Relaxed structures: Mg3ZnPb2S4Se2

Biaxial strain was applied to Mg3ZnPb2S4Se2 in the (001) plane. Positive strain is tensile. Indices refer to the conventional cell of the ordered crystal (P1). The atoms and the rest of the lattice relaxed, so that the only stress is the imposed one.

Mg3ZnPb2S4Se2 (P1), relaxed in HSE06 (VASP):
12
Lattice="-0.0005 -3.7047 -6.6094 -0.0117 3.7514 -6.6097 6.4535 0.0014 -0.0012" pbc="T T T"
Mg 0.012 -1.132 -10.869
Mg 3.237 1.213 -10.855
S 4.041 -1.066 -10.702
S 0.813 1.165 -10.636
Se 0.553 1.658 -6.667
Se 3.791 -1.582 -6.604
Pb 0.294 -1.366 -6.6
Pb 3.515 1.421 -6.63
S 4.127 -1.085 -2.523
S 0.818 1.049 -2.525
Zn 0.002 -1.148 -2.361
Mg 3.244 1.16 -2.348

Mg3ZnPb2S4Se2 (P1), -1.5% biaxial strain in the (001) plane, relaxed in HSE06 (VASP):
12
Lattice="-0.0011 -3.6525 -6.7362 -0.0121 3.6928 -6.7332 6.3568 0.0014 -0.0007" pbc="T T T"
Mg 0.024 -1.126 -11.083
Mg 3.199 1.194 -11.068
S 3.965 -1.085 -10.917
S 0.786 1.171 -10.843
Pb 3.495 1.406 -6.755
Se 0.526 1.646 -6.792
Se 3.71 -1.58 -6.73
Pb 0.324 -1.357 -6.724
S 4.044 -1.1 -2.561
S 0.789 1.062 -2.557
Zn 0.006 -1.133 -2.405
Mg 3.206 1.149 -2.383

Mg3ZnPb2S4Se2 (P1), -1.5% biaxial strain in the (001) plane, relaxed in PBEsol (VASP):
12
Lattice="-0.0021 -3.649 -6.708 -0.0141 3.6904 -6.7058 6.267 0.0004 0.0009" pbc="T T T"
Mg 0.035 -1.121 -11.046
Mg 3.157 1.192 -11.026
S 3.881 -1.097 -10.889
S 0.743 1.193 -10.797
Se 0.519 1.651 -6.785
Se 3.664 -1.577 -6.7
Pb 0.351 -1.338 -6.693
Pb 3.472 1.386 -6.729
S 3.975 -1.111 -2.531
S 0.747 1.056 -2.53
Zn 0.004 -1.127 -2.386
Mg 3.165 1.143 -2.365

Mg3ZnPb2S4Se2 (P1), -1.5% biaxial strain in the (001) plane, relaxed in r2SCAN (VASP):
12
Lattice="-0.0011 -3.6328 -6.7175 -0.0135 3.6841 -6.7207 6.3671 0.0002 0" pbc="T T T"
Mg 0.018 -1.113 -11.056
Mg 3.199 1.199 -11.042
S 3.972 -1.073 -10.884
S 0.79 1.175 -10.802
Se 0.527 1.664 -6.786
Se 3.72 -1.583 -6.711
Pb 0.316 -1.348 -6.705
Pb 3.492 1.408 -6.746
S 4.067 -1.091 -2.562
S 0.792 1.052 -2.561
Zn 0.006 -1.127 -2.396
Mg 3.206 1.145 -2.378

Mg3ZnPb2S4Se2 (P1), -0.75% biaxial strain in the (001) plane, relaxed in HSE06 (VASP):
12
Lattice="-0.0009 -3.6775 -6.6708 -0.0119 3.7237 -6.6711 6.4052 0.0014 -0.0009" pbc="T T T"
Mg 0.018 -1.128 -10.973
Mg 3.217 1.206 -10.96
S 4.003 -1.073 -10.807
S 0.8 1.169 -10.737
Se 3.75 -1.578 -6.665
Pb 0.309 -1.361 -6.66
Pb 3.506 1.415 -6.693
Se 0.539 1.652 -6.729
S 4.086 -1.09 -2.542
S 0.804 1.055 -2.541
Zn 0.004 -1.14 -2.382
Mg 3.225 1.156 -2.366

Mg3ZnPb2S4Se2 (P1), -0.75% biaxial strain in the (001) plane, relaxed in PBEsol (VASP):
12
Lattice="-0.0015 -3.6751 -6.6398 -0.0136 3.7202 -6.6395 6.3147 0.0004 0.0003" pbc="T T T"
Mg 0.028 -1.125 -10.93
Mg 3.175 1.203 -10.911
S 3.919 -1.084 -10.773
S 0.758 1.187 -10.685
Pb 3.484 1.396 -6.664
Se 0.532 1.654 -6.718
Se 3.704 -1.573 -6.632
Pb 0.337 -1.344 -6.626
S 4.019 -1.099 -2.513
S 0.762 1.045 -2.513
Zn 0.003 -1.137 -2.362
Mg 3.183 1.149 -2.347

Mg3ZnPb2S4Se2 (P1), -0.75% biaxial strain in the (001) plane, relaxed in r2SCAN (VASP):
12
Lattice="-0.0011 -3.6615 -6.6543 -0.0136 3.7111 -6.6566 6.4156 0.0002 0" pbc="T T T"
Mg 0.014 -1.121 -10.947
Mg 3.217 1.205 -10.933
S 4.013 -1.064 -10.773
S 0.804 1.167 -10.696
Pb 3.503 1.414 -6.68
Se 0.539 1.666 -6.721
Se 3.759 -1.583 -6.648
Pb 0.303 -1.354 -6.643
S 4.106 -1.083 -2.543
S 0.808 1.039 -2.545
Zn 6.414 -1.138 -2.377
Mg 3.225 1.15 -2.36

Mg3ZnPb2S4Se2 (P1), +0.75% biaxial strain in the (001) plane, relaxed in HSE06 (VASP):
12
Lattice="-0.0005 -3.7318 -6.5478 -0.0117 3.7812 -6.5495 6.502 0.0014 -0.0013" pbc="T T T"
Mg 0.006 -1.135 -10.765
Mg 3.256 1.22 -10.751
S 4.078 -1.059 -10.599
S 0.825 1.164 -10.536
Pb 3.526 1.427 -6.57
Se 0.568 1.666 -6.606
Se 3.831 -1.585 -6.543
Pb 0.279 -1.371 -6.539
S 4.167 -1.08 -2.503
S 0.831 1.044 -2.507
Zn 0.001 -1.154 -2.339
Mg 3.263 1.164 -2.331

Mg3ZnPb2S4Se2 (P1), +0.75% biaxial strain in the (001) plane, relaxed in PBEsol (VASP):
12
Lattice="-0.0012 -3.7281 -6.5097 -0.0135 3.7789 -6.5122 6.4101 0.0004 0" pbc="T T T"
Mg 0.014 -1.133 -10.709
Mg 3.21 1.222 -10.69
S 3.995 -1.063 -10.55
S 0.784 1.18 -10.472
Se 0.557 1.661 -6.588
Se 3.779 -1.569 -6.503
Pb 0.31 -1.356 -6.5
Pb 3.505 1.413 -6.535
S 4.104 -1.084 -2.474
S 0.791 1.03 -2.48
Zn 0 -1.153 -2.319
Mg 3.219 1.158 -2.31

Mg3ZnPb2S4Se2 (P1), +0.75% biaxial strain in the (001) plane, relaxed in r2SCAN (VASP):
12
Lattice="-0.0006 -3.7143 -6.5302 -0.0133 3.7697 -6.5355 6.5126 0.0002 -0.0005" pbc="T T T"
Mg 0.001 -1.125 -10.737
Mg 3.256 1.221 -10.723
S 4.087 -1.05 -10.566
S 0.829 1.165 -10.492
Pb 3.525 1.425 -6.56
Se 0.564 1.679 -6.597
Se 3.835 -1.588 -6.525
Pb 0.274 -1.363 -6.519
S 4.191 -1.072 -2.506
S 0.835 1.032 -2.511
Zn 0 -1.147 -2.332
Mg 3.264 1.157 -2.326

Mg3ZnPb2S4Se2 (P1), +1.5% biaxial strain in the (001) plane, relaxed in HSE06 (VASP):
12
Lattice="-0.0004 -3.7584 -6.4897 -0.0117 3.8105 -6.4928 6.5504 0.0014 -0.0015" pbc="T T T"
Mg 0.001 -1.137 -10.668
Mg 3.276 1.228 -10.654
S 4.115 -1.054 -10.502
S 0.837 1.165 -10.443
Se 3.871 -1.59 -6.485
Pb 0.265 -1.376 -6.481
Pb 3.537 1.435 -6.513
Se 0.582 1.676 -6.549
S 4.207 -1.078 -2.484
S 0.844 1.042 -2.49
Zn -0.001 -1.16 -2.319
Mg 3.283 1.167 -2.314

Mg3ZnPb2S4Se2 (P1), +1.5% biaxial strain in the (001) plane, relaxed in PBEsol (VASP):
12
Lattice="-0.001 -3.7546 -6.448 -0.0134 3.8083 -6.452 6.4578 0.0004 -0.0002" pbc="T T T"
Mg 0.007 -1.135 -10.605
Mg 3.229 1.23 -10.587
S 4.031 -1.056 -10.446
S 0.797 1.179 -10.373
Pb 3.517 1.422 -6.474
Se 0.57 1.668 -6.526
Se 3.818 -1.57 -6.442
Pb 0.297 -1.361 -6.439
S 4.144 -1.079 -2.455
S 0.804 1.025 -2.463
Zn 6.456 -1.158 -2.3
Mg 3.237 1.162 -2.293

Mg3ZnPb2S4Se2 (P1), +1.5% biaxial strain in the (001) plane, relaxed in r2SCAN (VASP):
12
Lattice="0 -3.7396 -6.4713 -0.0128 3.8001 -6.4794 6.5611 0.0002 -0.0011" pbc="T T T"
Mg -0.004 -1.125 -10.638
Mg 3.277 1.23 -10.626
S 4.124 -1.043 -10.469
S 0.842 1.167 -10.4
Se 3.874 -1.591 -6.467
Pb 0.26 -1.366 -6.461
Pb 3.536 1.433 -6.504
Se 0.577 1.689 -6.54
S 4.233 -1.069 -2.486
S 0.848 1.03 -2.494
Zn 0.001 -1.151 -2.312
Mg 3.285 1.16 -2.311

Mg3ZnPb2S4Se2 (P1), +1.5% biaxial strain in the (001) plane, other dimensions held, relaxed in HSE06 (VASP):
12
Lattice="-0.0007 -3.7604 -6.6084 -0.012 3.8086 -6.6092 6.5504 0.0014 -0.0012" pbc="T T T"
Mg 0.007 -1.144 -10.862
Mg 3.283 1.228 -10.846
S 4.112 -1.071 -10.699
S 0.835 1.175 -10.636
Se 0.573 1.675 -6.668
Se 3.86 -1.595 -6.603
Pb 0.267 -1.383 -6.599
Pb 3.539 1.44 -6.629
S 4.203 -1.092 -2.522
S 0.841 1.053 -2.526
Zn 0.003 -1.162 -2.367
Mg 3.291 1.171 -2.354

Mg3ZnPb2S4Se2 (P1), +1.5% biaxial strain in the (001) plane, other dimensions held, relaxed in PBEsol (VASP):
12
Lattice="-0.0014 -3.7573 -6.5738 -0.0137 3.8057 -6.5748 6.4578 0.0004 0.0002" pbc="T T T"
Mg 0.014 -1.143 -10.811
Mg 3.237 1.229 -10.791
S 4.028 -1.077 -10.656
S 0.794 1.192 -10.578
Se 0.559 1.669 -6.653
Se 3.805 -1.579 -6.567
Pb 0.299 -1.369 -6.564
Pb 3.521 1.425 -6.597
S 4.14 -1.097 -2.493
S 0.802 1.038 -2.499
Zn 0.002 -1.161 -2.347
Mg 3.246 1.165 -2.334

Mg3ZnPb2S4Se2 (P1), +1.5% biaxial strain in the (001) plane, other dimensions held, relaxed in r2SCAN (VASP):
12
Lattice="-0.0006 -3.7442 -6.592 -0.0134 3.7956 -6.5947 6.5611 0.0002 -0.0005" pbc="T T T"
Mg 0.002 -1.137 -10.835
Mg 3.283 1.227 -10.818
S 4.12 -1.063 -10.666
S 0.838 1.173 -10.594
Se 0.568 1.686 -6.659
Se 3.863 -1.599 -6.586
Pb 0.264 -1.377 -6.582
Pb 3.54 1.436 -6.618
S 4.227 -1.085 -2.524
S 0.845 1.04 -2.531
Zn 0.003 -1.156 -2.361
Mg 3.292 1.163 -2.349
